Relaxed structures: MgLaNO

Films of MgLaNO with (100) faces were cut to different thicknesses. Each has the bulk's composition, and bare surfaces. Indices refer to the conventional cell of the ordered crystal (Pca21). The in-plane lattice was held at the bulk's, and all atoms relaxed.

MgLaNO (Pca21), relaxed in r2SCAN+D3(BJ)-ATM:
{"group": "Pca2_1", "cell": {"a": 5.708, "b": 8.106, "c": 5.377}, "sites": [["La", "4a", 0.0267, 0.1529, 0.9945], ["Mg", "4a", 0.0643, 0.6023, 0.0091], ["N", "4a", 0.0445, 0.1481, 0.4678], ["O", "4a", 0.1173, 0.5796, 0.37]]}

The (100) surface of MgLaNO (Pca21), 5.7 Å film, relaxed in HSE06:
16
Lattice="8.1082 0 0 0 5.3728 0 0 0 17.1467" pbc="T T F"
O 4.726 0.696 6.531
Mg 4.968 2.526 6.936
La 6.839 0.005 7.262
La 1.174 2.722 7.277
N 1.151 0.227 7.521
N 6.864 2.905 7.497
Mg 3.252 5.35 7.54
O 3.458 3.391 7.685
O 3.458 0.705 9.461
N 6.864 0.219 9.65
Mg 3.252 2.664 9.607
N 1.151 2.913 9.625
La 1.174 0.036 9.87
La 6.839 2.692 9.885
Mg 4.968 5.213 10.211
O 4.726 3.382 10.616

The (100) surface of MgLaNO (Pca21), 5.7 Å film, relaxed in PBEsol:
16
Lattice="8.1295 0 0 0 5.3473 0 0 0 17.1467" pbc="T T F"
O 4.758 0.678 6.55
Mg 4.988 2.522 6.959
La 6.869 0.009 7.256
La 1.17 2.713 7.271
N 1.145 0.232 7.536
N 6.895 2.886 7.518
Mg 3.251 5.333 7.544
O 3.441 3.365 7.675
O 3.441 0.691 9.471
N 6.895 0.213 9.628
Mg 3.251 2.659 9.602
N 1.145 2.906 9.61
La 1.17 0.04 9.876
La 6.869 2.683 9.891
Mg 4.988 5.196 10.188
O 4.758 3.352 10.596

The (100) surface of MgLaNO (Pca21), 5.7 Å film, relaxed in r2SCAN:
16
Lattice="8.1281 0 0 0 5.3873 0 0 0 17.1467" pbc="T T F"
O 4.731 0.702 6.532
Mg 4.978 2.535 6.937
La 6.855 0.007 7.251
La 1.179 2.73 7.265
N 1.158 0.221 7.526
N 6.879 2.903 7.498
Mg 3.26 5.366 7.542
O 3.472 3.407 7.693
O 3.472 0.713 9.454
N 6.879 0.21 9.648
Mg 3.26 2.672 9.605
N 1.158 2.915 9.621
La 1.179 0.037 9.881
La 6.855 2.7 9.895
Mg 4.978 5.229 10.21
O 4.731 3.396 10.615

The (100) surface of MgLaNO (Pca21), 5.7 Å film, relaxed in r2SCAN+D3(BJ)-ATM:
16
Lattice="8.1008 0 0 0 5.3762 0 0 0 17.1467" pbc="T T F"
O 4.71 0.702 6.519
Mg 4.961 2.531 6.933
La 6.83 0.006 7.252
La 1.177 2.724 7.264
N 1.153 0.219 7.525
N 6.857 2.893 7.499
Mg 3.25 5.357 7.541
O 3.465 3.404 7.699
O 3.465 0.716 9.448
N 6.857 0.205 9.647
Mg 3.25 2.669 9.605
N 1.153 2.907 9.621
La 1.177 0.036 9.883
La 6.83 2.694 9.895
Mg 4.961 5.219 10.214
O 4.71 3.391 10.627

The (100) surface of MgLaNO (Pca21), 8.5 Å film, relaxed in HSE06:
24
Lattice="8.1082 0 0 0 5.3728 0 0 0 19.9958" pbc="T T F"
O 4.755 0.683 6.483
Mg 4.941 2.532 6.882
La 1.059 2.679 7.235
N 1.055 0.315 7.421
Mg 3.207 5.356 7.429
La 6.738 0.007 7.497
N 6.814 2.94 7.549
O 3.366 3.375 7.595
O 3.564 0.697 9.287
Mg 3.267 2.63 9.48
La 1.291 0.029 9.936
N 1.212 2.806 9.91
N 6.896 0.12 10.086
La 6.818 2.715 10.06
Mg 4.841 5.317 10.516
O 4.544 3.383 10.709
N 1.294 0.254 12.447
O 4.743 0.689 12.4
La 1.37 2.694 12.499
Mg 4.901 2.67 12.567
N 7.054 3.001 12.574
La 7.049 5.365 12.761
Mg 3.167 5.218 13.114
O 3.354 3.37 13.513

The (100) surface of MgLaNO (Pca21), 8.5 Å film, relaxed in PBEsol:
24
Lattice="8.1295 0 0 0 5.3473 0 0 0 19.9958" pbc="T T F"
O 4.785 0.668 6.492
Mg 4.957 2.531 6.89
La 1.05 2.681 7.257
N 1.039 0.302 7.448
Mg 3.207 5.339 7.424
La 6.752 0.015 7.521
N 6.835 2.924 7.578
O 3.352 3.352 7.584
O 3.569 0.686 9.287
Mg 3.27 2.623 9.479
La 1.298 0.028 9.93
N 1.2 2.784 9.887
N 6.929 0.11 10.109
La 6.831 2.702 10.066
Mg 4.859 5.297 10.517
O 4.561 3.36 10.709
N 1.295 0.25 12.418
O 4.777 0.678 12.412
La 1.377 2.689 12.475
N 7.09 2.976 12.548
Mg 4.922 2.666 12.571
La 7.079 0.008 12.739
Mg 3.172 5.205 13.106
O 3.345 3.342 13.504

The (100) surface of MgLaNO (Pca21), 8.5 Å film, relaxed in r2SCAN:
24
Lattice="8.1281 0 0 0 5.3873 0 0 0 19.9958" pbc="T T F"
O 4.759 0.689 6.476
Mg 4.95 2.54 6.878
La 1.065 2.688 7.218
N 1.064 0.309 7.419
Mg 3.217 5.372 7.428
La 6.75 0.008 7.488
N 6.83 2.937 7.542
O 3.381 3.391 7.603
O 3.584 0.708 9.279
Mg 3.274 2.639 9.483
La 1.297 0.027 9.938
N 1.216 2.805 9.908
N 6.912 0.111 10.088
La 6.831 2.721 10.058
Mg 4.854 5.333 10.513
O 4.544 3.402 10.717
O 4.748 0.698 12.393
N 1.298 0.244 12.454
La 1.378 2.702 12.508
Mg 4.911 2.678 12.568
N 7.064 3.003 12.577
La 7.064 5.381 12.778
Mg 3.178 5.234 13.117
O 3.369 3.383 13.519

The (100) surface of MgLaNO (Pca21), 8.5 Å film, relaxed in r2SCAN+D3(BJ)-ATM:
24
Lattice="8.1008 0 0 0 5.3762 0 0 0 19.9958" pbc="T T F"
O 4.737 0.689 6.465
Mg 4.929 2.536 6.876
La 1.055 2.684 7.218
N 1.053 0.303 7.422
Mg 3.202 5.363 7.425
La 6.716 0.009 7.5
N 6.8 2.928 7.55
O 3.367 3.389 7.606
O 3.585 0.711 9.27
Mg 3.264 2.636 9.48
La 1.297 0.024 9.934
N 1.21 2.794 9.902
N 6.891 0.106 10.094
La 6.804 2.712 10.062
Mg 4.837 5.324 10.516
O 4.516 3.399 10.726
N 1.301 0.24 12.446
O 4.734 0.701 12.389
La 1.385 2.697 12.496
Mg 4.899 2.675 12.571
N 7.048 2.991 12.574
La 7.045 5.372 12.777
Mg 3.172 5.224 13.12
O 3.364 3.377 13.531

The (100) surface of MgLaNO (Pca21), 11.4 Å film, relaxed in HSE06:
32
Lattice="8.1082 0 0 0 5.3728 0 0 0 22.8449" pbc="T T F"
O 4.765 0.677 6.489
Mg 4.971 2.513 6.906
La 1.123 2.678 7.27
Mg 3.231 5.348 7.448
La 6.804 5.372 7.425
N 1.106 0.28 7.482
N 6.855 2.897 7.556
O 3.412 3.373 7.611
O 3.505 0.711 9.292
Mg 3.278 2.65 9.504
N 1.208 2.871 9.848
N 6.922 0.169 9.902
La 1.281 0.049 9.974
La 6.883 2.707 9.98
Mg 4.871 5.329 10.403
O 4.649 3.397 10.634
O 4.649 0.711 12.211
Mg 4.871 2.642 12.442
La 6.883 0.02 12.864
La 1.281 2.736 12.871
N 6.922 2.855 12.943
N 1.208 0.185 12.997
Mg 3.278 5.336 13.341
O 3.505 3.397 13.553
O 3.412 0.687 15.234
N 6.855 0.21 15.289
Mg 3.231 2.661 15.397
La 6.804 2.685 15.42
N 1.106 2.966 15.363
La 1.123 5.364 15.575
Mg 4.971 5.2 15.939
O 4.765 3.363 16.356

The (100) surface of MgLaNO (Pca21), 11.4 Å film, relaxed in PBEsol:
32
Lattice="8.1295 0 0 0 5.3473 0 0 0 22.8449" pbc="T T F"
O 4.795 0.66 6.518
Mg 4.989 2.509 6.938
La 1.121 2.677 7.299
La 6.832 0.002 7.437
N 1.102 0.27 7.523
Mg 3.232 5.329 7.463
N 6.881 2.876 7.593
O 3.402 3.35 7.619
O 3.493 0.703 9.314
Mg 3.278 2.647 9.521
N 1.198 2.857 9.839
N 6.952 0.164 9.897
La 1.28 0.053 9.989
La 6.904 2.694 9.998
Mg 4.895 5.31 10.392
O 4.681 3.377 10.633
O 4.681 0.703 12.212
Mg 4.895 2.637 12.453
La 6.904 0.021 12.847
La 1.28 2.727 12.856
N 6.952 2.838 12.948
N 1.198 0.183 13.006
Mg 3.278 5.32 13.323
O 3.493 3.376 13.531
O 3.402 0.676 15.226
N 6.881 0.203 15.251
N 1.102 2.943 15.322
Mg 3.232 2.656 15.382
La 6.832 2.676 15.408
La 1.121 0.003 15.546
Mg 4.989 5.183 15.907
O 4.795 3.334 16.327

The (100) surface of MgLaNO (Pca21), 11.4 Å film, relaxed in r2SCAN:
32
Lattice="8.1281 0 0 0 5.3873 0 0 0 22.8449" pbc="T T F"
O 4.77 0.682 6.49
Mg 4.979 2.521 6.912
La 1.13 2.683 7.259
La 6.821 5.386 7.414
N 1.115 0.278 7.483
Mg 3.238 5.363 7.452
N 6.872 2.892 7.553
O 3.425 3.39 7.626
O 3.52 0.723 9.287
Mg 3.284 2.66 9.514
N 6.937 0.158 9.903
N 1.213 2.87 9.865
La 1.29 0.05 9.991
La 6.896 2.713 9.985
Mg 4.882 5.346 10.398
O 4.652 3.418 10.644
O 4.652 0.724 12.201
Mg 4.882 2.652 12.447
La 6.896 0.019 12.86
La 1.29 2.743 12.854
N 6.937 2.852 12.942
N 1.213 0.176 12.98
Mg 3.284 5.353 13.331
O 3.52 3.417 13.558
O 3.425 0.696 15.219
N 6.872 0.199 15.292
Mg 3.238 2.669 15.393
La 6.821 2.692 15.431
N 1.115 2.971 15.362
La 1.13 5.377 15.586
Mg 4.979 5.214 15.933
O 4.77 3.375 16.355

The (100) surface of MgLaNO (Pca21), 11.4 Å film, relaxed in r2SCAN+D3(BJ)-ATM:
32
Lattice="8.1008 0 0 0 5.3762 0 0 0 22.8449" pbc="T T F"
O 4.751 0.68 6.491
Mg 4.96 2.514 6.926
La 1.125 2.675 7.265
La 6.796 5.373 7.429
N 1.109 0.277 7.489
Mg 3.225 5.354 7.459
N 6.849 2.881 7.567
O 3.412 3.386 7.644
O 3.515 0.729 9.286
Mg 3.272 2.656 9.527
N 6.918 0.153 9.916
N 1.212 2.859 9.899
La 1.293 0.048 10.012
La 6.872 2.704 9.998
Mg 4.867 5.338 10.397
O 4.633 3.419 10.653
O 4.633 0.73 12.192
Mg 4.867 2.649 12.448
La 6.872 0.016 12.847
La 1.293 2.736 12.833
N 1.212 0.171 12.945
N 6.918 2.841 12.929
Mg 3.272 5.344 13.318
O 3.515 3.417 13.559
O 3.412 0.698 15.2
N 6.849 0.193 15.278
Mg 3.225 2.665 15.386
La 6.796 2.685 15.416
N 1.109 2.965 15.356
La 1.125 5.363 15.58
Mg 4.96 5.202 15.919
O 4.751 3.368 16.354

The (100) surface of MgLaNO (Pca21), 14.2 Å film, relaxed in HSE06:
40
Lattice="8.1082 0 0 0 5.3728 0 0 0 25.694" pbc="T T F"
O 4.716 0.674 6.527
Mg 4.921 2.506 6.96
La 1.099 2.649 7.206
N 1.095 0.341 7.421
La 6.79 5.371 7.391
N 6.837 2.879 7.538
Mg 3.192 5.347 7.5
O 3.352 3.36 7.677
O 3.453 0.694 9.35
Mg 3.221 2.632 9.572
N 6.871 0.155 9.808
La 1.212 0.051 10.027
La 6.823 2.697 9.956
N 1.172 2.838 10.048
Mg 4.875 5.318 10.413
O 4.635 3.381 10.661
O 4.742 0.708 12.224
Mg 4.877 2.66 12.49
La 1.224 2.733 12.636
N 1.18 0.252 12.669
N 6.928 2.938 13.025
La 6.884 0.047 13.058
Mg 3.231 5.346 13.204
O 3.366 3.394 13.47
O 3.473 0.695 15.033
Mg 3.233 2.632 15.281
N 6.936 0.151 15.646
La 1.285 0.011 15.738
La 6.897 2.737 15.667
N 1.237 2.842 15.886
Mg 4.887 5.318 16.122
O 4.655 3.381 16.344
O 4.757 0.674 18.017
N 1.271 0.193 18.156
Mg 4.916 2.66 18.194
La 1.318 2.684 18.303
N 7.014 3.028 18.273
La 7.01 5.335 18.488
Mg 3.187 5.192 18.734
O 3.392 3.36 19.167

The (100) surface of MgLaNO (Pca21), 14.2 Å film, relaxed in PBEsol:
40
Lattice="8.1295 0 0 0 5.3473 0 0 0 25.694" pbc="T T F"
O 4.746 0.656 6.569
Mg 4.938 2.5 7.01
La 1.092 2.651 7.274
La 6.813 5.345 7.424
N 1.085 0.322 7.488
Mg 3.194 5.328 7.528
N 6.86 2.858 7.597
O 3.342 3.338 7.703
O 3.449 0.687 9.383
Mg 3.224 2.626 9.605
N 6.903 0.145 9.831
La 1.213 0.049 10.042
La 6.841 2.681 10
N 1.159 2.814 10.041
Mg 4.901 5.3 10.416
O 4.656 3.366 10.68
O 4.78 0.708 12.235
Mg 4.897 2.662 12.516
La 1.221 2.728 12.639
N 1.169 0.257 12.672
N 6.96 2.931 13.022
La 6.909 0.055 13.055
Mg 3.233 5.335 13.178
O 3.35 3.382 13.459
O 3.473 0.692 15.014
Mg 3.228 2.626 15.278
La 1.289 0.008 15.694
N 6.97 0.14 15.653
La 6.917 2.723 15.652
N 1.226 2.819 15.863
Mg 4.906 5.3 16.089
O 4.68 3.361 16.311
O 4.788 0.665 17.991
N 1.269 0.184 18.097
Mg 4.936 2.654 18.166
N 7.044 2.996 18.206
La 1.316 2.671 18.27
La 7.038 5.324 18.42
Mg 3.192 5.173 18.684
O 3.384 3.33 19.125

The (100) surface of MgLaNO (Pca21), 14.2 Å film, relaxed in r2SCAN:
40
Lattice="8.1281 0 0 0 5.3873 0 0 0 25.694" pbc="T T F"
O 4.721 0.678 6.522
Mg 4.93 2.513 6.96
La 1.101 2.656 7.198
N 1.1 0.333 7.423
La 6.802 5.383 7.383
N 6.85 2.875 7.538
Mg 3.2 5.361 7.496
O 3.365 3.377 7.683
O 3.472 0.707 9.338
Mg 3.229 2.641 9.572
N 6.889 0.142 9.816
La 1.221 0.049 10.027
La 6.836 2.703 9.966
N 1.176 2.836 10.04
Mg 4.885 5.335 10.406
O 4.632 3.402 10.669
O 4.745 0.723 12.212
Mg 4.883 2.672 12.493
La 1.232 2.742 12.642
N 1.186 0.246 12.682
N 6.942 2.94 13.012
La 6.896 0.048 13.052
Mg 3.245 5.366 13.201
O 3.383 3.417 13.482
O 3.496 0.709 15.025
Mg 3.243 2.641 15.288
La 1.292 0.009 15.728
N 6.952 0.142 15.654
La 6.907 2.742 15.667
N 1.239 2.836 15.878
Mg 4.899 5.335 16.122
O 4.656 3.4 16.356
O 4.764 0.683 18.011
N 1.278 0.182 18.156
Mg 4.928 2.667 18.198
La 1.326 2.689 18.311
N 7.028 3.027 18.271
La 7.027 5.35 18.496
Mg 3.198 5.206 18.734
O 3.407 3.372 19.172

The (100) surface of MgLaNO (Pca21), 14.2 Å film, relaxed in r2SCAN+D3(BJ)-ATM:
40
Lattice="8.1008 0 0 0 5.3762 0 0 0 25.694" pbc="T T F"
O 4.701 0.676 6.525
Mg 4.909 2.506 6.977
La 1.093 2.651 7.213
N 1.09 0.325 7.438
La 6.773 5.369 7.407
Mg 3.186 5.35 7.504
N 6.823 2.865 7.563
O 3.351 3.373 7.7
O 3.468 0.712 9.337
Mg 3.218 2.638 9.584
N 6.871 0.136 9.841
La 1.223 0.045 10.041
La 6.812 2.694 9.989
N 1.172 2.826 10.055
Mg 4.868 5.326 10.411
O 4.609 3.404 10.683
O 4.724 0.732 12.205
Mg 4.865 2.67 12.498
N 1.183 0.242 12.686
La 1.232 2.735 12.651
La 6.869 0.047 13.043
N 6.918 2.931 13.008
Mg 3.236 5.359 13.196
O 3.377 3.42 13.489
O 3.492 0.716 15.011
Mg 3.233 2.638 15.283
N 6.929 0.138 15.639
La 1.288 0.006 15.705
La 6.878 2.733 15.653
N 1.23 2.824 15.853
Mg 4.883 5.327 16.11
O 4.633 3.4 16.357
O 4.75 0.685 17.994
N 1.278 0.177 18.131
Mg 4.915 2.662 18.19
La 1.328 2.681 18.287
N 7.011 3.014 18.256
La 7.008 5.339 18.481
Mg 3.192 5.194 18.717
O 3.4 3.364 19.169
